Crystal record: PtRh2 (Cmcm)

This crystal was derived from PtAg2 (Cmcm) by replacing Ag by Rh.

r2SCAN: meta-GGA DFT (our DFT code), gave the structure
PBEsol: plane-wave DFT (our DFT code), relaxed for itself

Computing times, on virtual CPUs of a shared AMD EPYC server
Method | k-points | One run
r2SCAN (our DFT code) | 9×9×8 | 71 s on 1 CPU
PBEsol (our DFT code) | 9×9×8 | 43 s on 1 CPU
TM (VASP) | 9×9×8 | not given
rSCAN (VASP) | 9×9×8 | not given
HSE06 (our DFT code) | 7×7×7 | 61 s on 4 CPUs
HISS (our DFT code) | 7×7×7 | 67 s on 4 CPUs
One run is the wall time to compute the 6-atom cell from scratch, at fixed geometry with those k-points, plus any analysis of its bands, orbitals and charges, which differs between methods.

The plasma energy is the unscreened one, from the bands' slopes on the Fermi surface, which was sampled on a fine grid of its own, and not on the k-mesh. It is not the plasmon's energy, which is shifted by transitions between bands. Among metals that have been measured, Drude fits to optical data mostly come within 10% of such values for simple and noble metals. They are up to about 40% lower for transition metals and their compounds, and lower still for strongly correlated ones. The mean over directions is a root mean square. Spin-orbit coupling can matter with Pt: in tests on metals with 5d elements, it lowered the plasma energy by 5% typically and 17% at most. The resistivity is only the part that phonons cause in a perfect, ordered crystal, by the Boltzmann equation with harmonic phonons and no thermal expansion. In tests, half of 74 compounds measured 1.1 to 2 times r2SCAN's value, or 1.2 to 2.1 times PBEsol's, in part from their defects. A quarter measured more, carbides often several times as much, and a few about a third less than was computed. Spin-orbit coupling is left out, and can matter with Pt: in tests with Ta, W, Re, Ir and Pt, leaving it out put the resistivity 4 to 36% low. With a mean free path under about 3 nm a real metal's resistivity begins to saturate. That is left out, and may be why PBEsol puts titanium's and vanadium's about 25% high. Vanadium's is 60% high in r2SCAN, which makes its coupling too strong. The mean over directions is the inverse of the mean conductivity, and is near a polycrystal's value.

{"space_group": "Cmcm (No. 63)", "abc_angstrom": [8.137, 4.695, 4.495], "angles": [90, 90, 90], "sites": [["Rh", "8g", 0.168, 0.3335, 0.25], ["Pt", "4c", 0, 0.1706, 0.75]]}

At 0 K, r2SCAN finds no imaginary vibration in a supercell of 162 atoms. In r2SCAN it is unstable against its elements.

Method | Formation energy (eV/atom) | Volume per atom (Å³) | Resistivity from phonons at 300 K (mean over directions), in μΩ cm | Drude plasma energy (mean over directions), in eV
r2SCAN | 0.047 | 14.31 | 17.60 | 7.08
PBEsol | 0.044 | 14.07 | 13.77 | 7.19

It has no band gap in r2SCAN, and the states at the Fermi level are mainly Rh d and Pt d. It has none in HSE06 or HISS either.

A sample of this composition has been made, with a cell that fits Fm-3m (Yusenko et al., 2020).